Computed properties of MgAgF4 (P21/c)

The starting structure is a calculated one from the Alexandria database (agm003753155).

Method
We optimised the atoms and lattice with plane-wave r2SCAN in our DFT code, keeping the symmetry. We then ran the hybrid HSE06 (our DFT code) on the result. For comparison we relaxed it with PBEsol (our DFT code) and the machine-learned potential SevenNet-0.

Computing times, on virtual CPUs of a shared AMD EPYC server
Method | k-points | One run
r2SCAN (our DFT code) | 6×6×6 | 76 s on 1 CPU
r2SCAN (VASP) | 6×6×6 | not given
PBEsol (our DFT code) | 6×6×6 | 47 s on 1 CPU
r2SCAN+SOC (our DFT code) | 6×6×6 | 2.1 min on 2 CPUs
TASK (VASP) | 6×6×6 | not given
HSE06 (our DFT code) | 6×6×6 | 74 s on 6 CPUs
HSE12 (our DFT code) | 6×6×6 | 74 s on 6 CPUs
SevenNet-0 | n/a | under 1 s on 1 CPU
One run is the wall time to compute the 12-atom cell from scratch, at fixed geometry with those k-points, plus any analysis of its bands, orbitals and charges, which differs between methods.

HSE06 tends to make a metal's bands too wide and its moments too large, so a GGA is often nearer to measurement. The density of states is a broadened average over interpolated bands, and can be 20% or more from the value at the Fermi level itself.

Properties
Property | Method and value
Formation energy (eV/atom) | r2SCAN gives −2.515, PBEsol gives −2.265, SevenNet-0 gives −2.267
Volume per atom (Å³) | r2SCAN gives 12.10, PBEsol gives 12.54, SevenNet-0 gives 13.20
Density of states within 0.4 eV of E_F (states/eV per atom) | r2SCAN gives 0.30, HSE06 gives 0.23, PBEsol gives 0.41
Highest phonon at Γ (cm⁻¹) | PBEsol gives 475, SevenNet-0 gives 432

It has no band gap in r2SCAN, and the states at the Fermi level are mainly Ag d and F p. It has none in HSE06 or HSE12 either.

Stability
At 0 K, PBEsol finds it unstable against strain.

Structure
The crystal is monoclinic (P21/c). Its primitive cell in POSCAR format:
MgAgF4
1.0
5.4875 0 0.167
0 4.934 0
-1.4814 0 5.3163
F Mg Ag
8 2 2
Direct
0.1529 0.1656 0.3584
0.8471 0.8344 0.6416
0.8471 0.6656 0.1416
0.1529 0.3344 0.8584
0.3781 0.7814 0.7474
0.6219 0.2186 0.2526
0.6219 0.2814 0.7526
0.3781 0.7186 0.2474
0.5 0 0.5
0.5 0.5 0
0 0 0
0 0.5 0.5